Relaxed structures: MgGeO3

In MgGeO3, every Ge atom was replaced by Si or Sn. Each began in the structure of MgGeO3, and the atoms and the lattice relaxed within its symmetry.

MgGeO3 (P21/m), relaxed in LDA (our DFT code):
{"group": "P2_1/m", "cell": {"a": 5.505, "b": 2.963, "c": 7.233, "beta": 99.75}, "sites": [["Ge", "2e", 0.2768, 0.75, 0.6982], ["Mg", "2e", 0.1906, 0.75, 0.1386], ["O", "2e", 0.068, 0.75, 0.8562], ["O", "2e", 0.2243, 0.25, 0.5611], ["O", "2e", 0.4234, 0.25, 0.187]]}

MgGeO3 (P21/m), relaxed in r2SCAN+rVV10 (VASP):
{"group": "P2_1/m", "cell": {"a": 5.563, "b": 2.989, "c": 7.278, "beta": 99.29}, "sites": [["Ge", "2e", 0.283, 0.75, 0.699], ["Mg", "2e", 0.1872, 0.75, 0.1383], ["O", "2e", 0.07, 0.75, 0.856], ["O", "2e", 0.2318, 0.25, 0.5603], ["O", "2e", 0.4185, 0.25, 0.1842]]}

MgSiO3 (P21/m), relaxed in rVV10 (VASP):
{"group": "P2_1/m", "cell": {"a": 5.437, "b": 2.899, "c": 7.273, "beta": 97.48}, "sites": [["Mg", "2e", 0.1905, 0.75, 0.1382], ["O", "2e", 0.0804, 0.75, 0.853], ["O", "2e", 0.2386, 0.25, 0.5834], ["O", "2e", 0.4324, 0.25, 0.1942], ["Si", "2e", 0.285, 0.75, 0.703]]}

MgSiO3 (P21/m), relaxed in r2SCAN+D3(BJ) (our DFT code):
{"group": "P2_1/m", "cell": {"a": 5.381, "b": 2.859, "c": 7.184, "beta": 97.47}, "sites": [["Mg", "2e", 0.1904, 0.75, 0.1379], ["O", "2e", 0.0802, 0.75, 0.8524], ["O", "2e", 0.2398, 0.25, 0.5839], ["O", "2e", 0.4337, 0.25, 0.1929], ["Si", "2e", 0.285, 0.75, 0.7033]]}

MgSiO3 (P21/m), relaxed in LDA (our DFT code):
{"group": "P2_1/m", "cell": {"a": 5.351, "b": 2.848, "c": 7.142, "beta": 97.78}, "sites": [["Mg", "2e", 0.1917, 0.75, 0.1374], ["O", "2e", 0.0779, 0.75, 0.8528], ["O", "2e", 0.2354, 0.25, 0.5825], ["O", "2e", 0.4346, 0.25, 0.1935], ["Si", "2e", 0.2818, 0.75, 0.7025]]}

MgSiO3 (P21/m), relaxed in r2SCAN+rVV10 (VASP):
{"group": "P2_1/m", "cell": {"a": 5.384, "b": 2.861, "c": 7.154, "beta": 97.63}, "sites": [["Mg", "2e", 0.1904, 0.75, 0.1381], ["O", "2e", 0.0795, 0.75, 0.8519], ["O", "2e", 0.2393, 0.25, 0.582], ["O", "2e", 0.4335, 0.25, 0.1929], ["Si", "2e", 0.2846, 0.75, 0.7023]]}

MgSnO3 (P21/m), relaxed in HSE06+D3 (VASP):
{"group": "P2_1/m", "cell": {"a": 5.701, "b": 3.235, "c": 7.778, "beta": 108.33}, "sites": [["Mg", "2e", 0.2196, 0.75, 0.1262], ["O", "2e", 0.0345, 0.75, 0.8586], ["O", "2e", 0.1884, 0.25, 0.5303], ["O", "2e", 0.4407, 0.25, 0.1806], ["Sn", "2e", 0.2117, 0.75, 0.6815]]}

MgSnO3 (P21/m), relaxed in rVV10 (VASP):
{"group": "P2_1/m", "cell": {"a": 5.78, "b": 3.274, "c": 7.844, "beta": 107.44}, "sites": [["Mg", "2e", 0.2171, 0.75, 0.128], ["O", "2e", 0.036, 0.75, 0.8612], ["O", "2e", 0.1931, 0.25, 0.5237], ["O", "2e", 0.4352, 0.25, 0.1801], ["Sn", "2e", 0.2173, 0.75, 0.6811]]}

MgSnO3 (P21/m), relaxed in r2SCAN+rVV10 (VASP):
{"group": "P2_1/m", "cell": {"a": 5.689, "b": 3.232, "c": 7.761, "beta": 108.57}, "sites": [["Mg", "2e", 0.2208, 0.75, 0.1277], ["O", "2e", 0.0325, 0.75, 0.8596], ["O", "2e", 0.189, 0.25, 0.5246], ["O", "2e", 0.4429, 0.25, 0.1804], ["Sn", "2e", 0.2076, 0.75, 0.6798]]}

MgSnO3 (P21/m), held on the lattice of MgGeO3, relaxed in HSE06+D3 (VASP):
{"group": "P2_1/m", "cell": {"a": 5.521, "b": 2.974, "c": 7.463, "beta": 97.84}, "sites": [["Mg", "2e", 0.2022, 0.75, 0.1186], ["O", "2e", 0.0489, 0.75, 0.8563], ["O", "2e", 0.2285, 0.25, 0.5073], ["O", "2e", 0.429, 0.25, 0.1714], ["Sn", "2e", 0.2664, 0.75, 0.6754]]}

MgSnO3 (P21/m), held on the lattice of MgGeO3, relaxed in rVV10 (VASP):
{"group": "P2_1/m", "cell": {"a": 5.611, "b": 3.029, "c": 7.393, "beta": 98.93}, "sites": [["Mg", "2e", 0.2022, 0.75, 0.1241], ["O", "2e", 0.047, 0.75, 0.8574], ["O", "2e", 0.2252, 0.25, 0.4959], ["O", "2e", 0.4274, 0.25, 0.1682], ["Sn", "2e", 0.2634, 0.75, 0.6727]]}

MgSnO3 (P21/m), held on the lattice of MgGeO3, relaxed in r2SCAN+D3(BJ) (our DFT code):
{"group": "P2_1/m", "cell": {"a": 5.54, "b": 2.976, "c": 7.295, "beta": 99.05}, "sites": [["Mg", "2e", 0.2038, 0.75, 0.1242], ["O", "2e", 0.0468, 0.75, 0.8567], ["O", "2e", 0.2219, 0.25, 0.4976], ["O", "2e", 0.4318, 0.25, 0.171], ["Sn", "2e", 0.2593, 0.75, 0.6723]]}

MgSnO3 (P21/m), held on the lattice of MgGeO3, relaxed in r2SCAN+rVV10 (VASP):
{"group": "P2_1/m", "cell": {"a": 5.564, "b": 2.989, "c": 7.276, "beta": 99.35}, "sites": [["Mg", "2e", 0.2019, 0.75, 0.126], ["O", "2e", 0.0476, 0.75, 0.8572], ["O", "2e", 0.2199, 0.25, 0.4979], ["O", "2e", 0.4292, 0.25, 0.1719], ["Sn", "2e", 0.26, 0.75, 0.6731]]}
